Relaxed structures: MgZnO2

In strained MgZnO2, one Mg atom in 9 was replaced by Al, Y or In. All runs used one cell of 36 atoms, in which the atoms and the lattice normal to the strained plane relaxed.

Al substituting for Mg in MgZnO2 (P3m1), under -1.5% of biaxial strain in the (0001) plane, 1 in 9, relaxed in PBEsol (VASP):
{"group": "R3m", "cell": {"a": 9.655, "c": 15.665}, "sites": [["Al", "3a", 0, 0, 0.7782], ["Mg", "3a", 0, 0, 0.1135], ["Mg", "3a", 0, 0, 0.443], ["Mg", "18c", 0.0001, 0.334, 0.4449], ["O", "3a", 0, 0, 0.3176], ["O", "3a", 0, 0, 0.663], ["O", "3a", 0, 0, 0.9867], ["O", "9b", 0.2044, 0.1022, 0.8136], ["O", "9b", 0.2207, 0.1103, 0.4839], ["O", "9b", 0.2216, 0.4431, 0.8167], ["O", "18c", 0.0004, 0.3343, 0.3185], ["Zn", "9b", 0.2208, 0.1104, 0.9449], ["Zn", "9b", 0.2221, 0.4442, 0.9428], ["Zn", "9b", 0.2222, 0.1111, 0.6099]]}

Y substituting for Mg in MgZnO2 (P3m1), under -1.5% of biaxial strain in the (0001) plane, 1 in 9, relaxed in PBEsol (VASP):
{"group": "R3m", "cell": {"a": 9.655, "c": 15.947}, "sites": [["Mg", "3a", 0, 0, 0.1101], ["Mg", "3a", 0, 0, 0.4439], ["Mg", "18c", 0.006, 0.3336, 0.1111], ["O", "3a", 0, 0, 0.319], ["O", "3a", 0, 0, 0.6439], ["O", "3a", 0, 0, 0.9833], ["O", "9b", 0.2144, 0.4288, 0.4877], ["O", "9b", 0.2205, 0.1102, 0.4838], ["O", "9b", 0.2217, 0.4434, 0.8164], ["O", "18c", 0.0008, 0.3357, 0.9873], ["Y", "3a", 0, 0, 0.7776], ["Zn", "9b", 0.2192, 0.4385, 0.2729], ["Zn", "9b", 0.2196, 0.4393, 0.6141], ["Zn", "9b", 0.2211, 0.1106, 0.2751]]}

In substituting for Mg in MgZnO2 (P3m1), under -1.5% of biaxial strain in the (0001) plane, 1 in 9, relaxed in PBEsol (VASP):
{"group": "R3m", "cell": {"a": 9.655, "c": 15.911}, "sites": [["In", "3a", 0, 0, 0.775], ["Mg", "3a", 0, 0, 0.1129], ["Mg", "3a", 0, 0, 0.444], ["Mg", "18c", 0.0008, 0.3366, 0.7776], ["O", "3a", 0, 0, 0.3188], ["O", "3a", 0, 0, 0.6429], ["O", "3a", 0, 0, 0.9872], ["O", "9b", 0.2169, 0.4337, 0.4879], ["O", "9b", 0.2219, 0.4437, 0.8175], ["O", "9b", 0.2222, 0.1111, 0.4827], ["O", "18c", 0.0007, 0.335, 0.9867], ["Zn", "9b", 0.2192, 0.4383, 0.2727], ["Zn", "9b", 0.2213, 0.4427, 0.6138], ["Zn", "9b", 0.2219, 0.1109, 0.2758]]}
